Relaxed structures: TiSiO4

Films of TiSiO4 with (100) faces were cut to different thicknesses. Each has the bulk's composition, and bare surfaces. Indices refer to the conventional cell of the ordered crystal (Pmn21). The in-plane lattice was held at the bulk's, and all atoms relaxed.

The (100) surface of TiSiO4 (Pmn21), 4.2 Å film, relaxed in PBE (Quantum ESPRESSO):
18
Lattice="8.9811 0 0 0 4.4209 0 0 0 15.8268" pbc="T T F"
O 1.765 2.784 5.51
O 4.466 0.981 6.397
O 8.769 0.943 6.594
Si 0.973 2.071 6.618
Ti 5.803 2.42 6.551
O 7.046 3.669 6.652
Si 8.13 0.027 7.913
Ti 3.691 0.455 7.913
O 1.999 1.387 7.913
O 6.577 1.474 7.913
O 0.355 3.142 7.913
O 4.688 3.148 7.913
O 8.769 0.943 9.233
Si 0.973 2.071 9.209
O 7.046 3.669 9.175
Ti 5.803 2.42 9.276
O 4.466 0.981 9.43
O 1.765 2.784 10.317

The (100) surface of TiSiO4 (Pmn21), 5.7 Å film, relaxed in PBE (Quantum ESPRESSO):
24
Lattice="8.9811 0 0 0 4.4209 0 0 0 17.2402" pbc="T T F"
O 7.01 3.512 5.804
O 0.182 1.176 5.893
O 4.527 0.931 6.178
O 2.41 3.266 6.26
Si 8.12 0.053 6.595
Ti 5.891 2.21 6.658
Si 1.167 2.258 6.763
Ti 3.43 0.056 7.289
O 7.083 1.074 7.444
O 0.088 3.367 7.379
O 2.034 1.208 7.684
O 4.917 2.994 7.936
O 4.064 0.784 9.304
O 6.948 3.419 9.556
O 1.898 3.284 9.796
O 8.893 1.156 9.861
Ti 5.551 2.267 9.951
Si 7.814 0.047 10.478
Si 0.861 2.263 10.646
Ti 3.09 4.42 10.582
O 6.572 1.055 10.98
O 4.455 3.142 11.062
O 8.799 3.386 11.347
O 1.971 1.301 11.436

The (100) surface of TiSiO4 (Pmn21), 7.1 Å film, relaxed in PBE (Quantum ESPRESSO):
30
Lattice="8.9811 0 0 0 4.4209 0 0 0 18.6536" pbc="T T F"
O 2.091 3.244 6.207
O 4.286 0.822 6.39
O 8.799 1.09 6.528
Ti 5.904 2.241 6.599
O 7.094 3.604 6.631
Si 0.976 2.212 6.836
Ti 3.221 4.332 7.488
O 4.745 3.021 7.754
Si 7.975 0.069 7.943
O 6.612 1.317 7.942
O 1.912 1.358 7.957
O 0.279 3.197 8.013
O 4.195 0.782 9.327
O 8.805 0.988 9.327
Ti 5.346 2.093 9.327
Si 1.192 2.279 9.327
O 2.491 3.409 9.327
O 7.156 3.747 9.327
O 0.279 3.197 10.641
Si 7.975 0.069 10.711
O 6.612 1.317 10.711
O 1.912 1.358 10.697
O 4.745 3.021 10.9
Ti 3.221 4.332 11.166
Si 0.976 2.212 11.817
O 7.094 3.604 12.022
O 8.799 1.09 12.126
Ti 5.904 2.241 12.055
O 4.286 0.822 12.264
O 2.091 3.244 12.446

The (100) surface of TiSiO4 (Pmn21), 8.5 Å film, relaxed in PBE (Quantum ESPRESSO):
36
Lattice="8.9811 0 0 0 4.4209 0 0 0 20.067" pbc="T T F"
O 4.298 0.882 6.275
O 2.136 3.245 6.294
O 8.916 1.034 6.544
O 7.127 3.571 6.546
Ti 5.841 2.26 6.651
Si 1.041 2.195 6.936
Ti 3.319 4.403 7.428
Si 7.998 0.056 7.777
O 4.75 3.07 7.807
O 6.663 1.265 7.866
O 1.944 1.36 8.071
O 0.239 3.147 8.058
O 4.248 0.839 9.195
O 8.773 0.904 9.309
O 7.106 3.638 9.255
O 2.371 3.445 9.355
Si 1.071 2.226 9.505
Ti 5.677 2.248 9.553
Ti 3.305 0.038 10.514
Si 7.91 0.016 10.562
O 6.61 1.235 10.712
O 1.875 1.427 10.812
O 0.208 3.115 10.758
O 4.733 3.049 10.872
O 8.742 0.937 12.009
O 7.038 3.57 11.996
O 2.318 3.475 12.201
O 4.231 0.86 12.26
Si 0.983 2.266 12.29
Ti 5.662 2.192 12.639
Si 7.94 4.405 13.131
Ti 3.14 0.05 13.416
O 1.854 1.36 13.521
O 0.065 3.244 13.523
O 6.845 1.034 13.773
O 4.683 3.093 13.792
